Relaxed structures: CuAl7

In CuAl7 at 3 GPa, every Cu atom was replaced by Ru, Ag or Ir. Each began in the structure of CuAl7, and the atoms and the lattice relaxed at 3 GPa within its symmetry.

RuAl7 (C2/m), at 3 GPa, relaxed in PBEsol (VASP):
{"group": "C2/m", "cell": {"a": 9.451, "b": 5.482, "c": 4.814, "beta": 109.22}, "sites": [["Al", "2b", 0, 0.5, 0], ["Al", "4e", 0.25, 0.25, 0], ["Al", "4h", 0, 0.245, 0.5], ["Al", "4i", 0.2436, 0, 0.4766], ["Ru", "2a", 0, 0, 0]]}

AgAl7 (C2/m), at 3 GPa, relaxed in PBEsol (VASP):
{"group": "C2/m", "cell": {"a": 9.763, "b": 5.637, "c": 4.843, "beta": 109.11}, "sites": [["Ag", "2a", 0, 0, 0], ["Al", "2b", 0, 0.5, 0], ["Al", "4e", 0.25, 0.25, 0], ["Al", "4h", 0, 0.2524, 0.5], ["Al", "4i", 0.2498, 0.5, 0.5023]]}

IrAl7 (C2/m), at 3 GPa, relaxed in PBEsol (VASP):
{"group": "C2/m", "cell": {"a": 9.573, "b": 5.515, "c": 4.748, "beta": 109.46}, "sites": [["Al", "2b", 0, 0.5, 0], ["Al", "4e", 0.25, 0.25, 0], ["Al", "4h", 0, 0.2472, 0.5], ["Al", "4i", 0.2453, 0, 0.4804], ["Ir", "2a", 0, 0, 0]]}
